Monoclinic Cr2GaC from first principles

Cr2GaC was modelled from Cr2AlC (R-3m) by replacing Al by Ga.

How was it computed?
The geometry is from r2SCAN (our DFT code, 500 eV cutoff) under symmetry constraints. Values from the hybrid HSE06 (our DFT code) and PBEsol (our DFT code) follow a separate relaxation.

Computing times, on virtual CPUs of a shared Intel Xeon server
Method | k-points | One run
r2SCAN (our DFT code) | 15×15×6 | 4.7 min on 1 CPU
PBEsol (our DFT code) | 15×15×6 | 1.9 min on 1 CPU
OFR2 (VASP) | 15×15×6 | not given
r2SCAN (our DFT code, second run) | 15×15×6 | 2.3 min on 1 CPU
HSE06 (our DFT code) | 12×12×5 | 76 s on 6 CPUs
RPA@PBEsol (VASP) | n/a | not given
PBEsol+DMFT (w2dynamics) | 14×14×6 | not given
One run is the wall time to compute the 4-atom cell from scratch, at fixed geometry with those k-points, plus any analysis of its bands, orbitals and charges, which differs between methods. The RPA's time for a cell covers about twenty starts of its program, on the primitive cell and several k-meshes, which count as one run. DMFT's k-points and times are for primitive cells, which can have fewer atoms, and one run covers its bands and all the iterations of its loop.

To within 0.02 Å, the relaxed crystal has the higher symmetry R-3m. In a test of crystals so near a higher symmetry, about one in twenty had stopped over 1 meV per atom short of its minimum. r2SCAN tends to overstate a metal's moments. The formation energy's elemental references include diamond-cubic C. HSE06 tends to make a metal's bands too wide and its moments too large, so a GGA is often nearer to measurement. The spins were started parallel, and another order may lie lower.

Where are the atoms?
data_Cr2GaC
_symmetry_space_group_name_H-M 'C2/m'
_symmetry_Int_Tables_number 12
_cell_length_a 5.065
_cell_length_b 2.925
_cell_length_c 6.574
_cell_angle_alpha 90
_cell_angle_beta 104.81
_cell_angle_gamma 90
loop_
_atom_site_label
_atom_site_fract_x
_atom_site_fract_y
_atom_site_fract_z
C1 0 0.5 0.5
Ga1 0 0 0
Cr1 0.2236 0 0.6715

What does the calculation predict?
Property | Method and value
Formation energy (eV/atom) | r2SCAN gives −0.067, PBEsol gives −0.152
Spin moment per atom (μB) | r2SCAN gives 1.05, HSE06 gives 1.40, PBEsol gives 0.38
Volume per atom (Å³) | r2SCAN gives 11.77, PBEsol gives 10.96
Bulk modulus (GPa) | PBEsol gives 186

It has no band gap in r2SCAN, and the states at the Fermi level are mainly Cr d. It has none in HSE06 either. Dynamical mean-field theory (PBEsol+DMFT in w2dynamics; U = 4.5 eV and J = 0.7 eV on Cr d) describes the paramagnet at 600 K. Such results depend on U and J. The paramagnet is a metal whose quasiparticles are damped, so its mass enhancement is rough. It has a mass enhancement of 1.8 and unscreened d moments of up to 0.8 μB.

What has been measured?
A sample of this composition has been made, with a cell that fits P63/mmc (Kubitza et al., 2024).

What is known of its stability?
At 0 K, r2SCAN finds no imaginary vibration at the zone centre. The RPA's numerical error is about 5 meV per atom in a crystal with a clear gap and 15 in one without (40 in a magnetic metal), or at times three times that, so it doesn't resolve smaller differences. Its formation energies count from magnetic elements whose own energies can be 0.1 to 0.2 eV per atom off. In RPA@PBEsol (VASP), at the r2SCAN geometry and so with some strain energy, this crystal's formation energy from the elements is −0.111 eV/atom.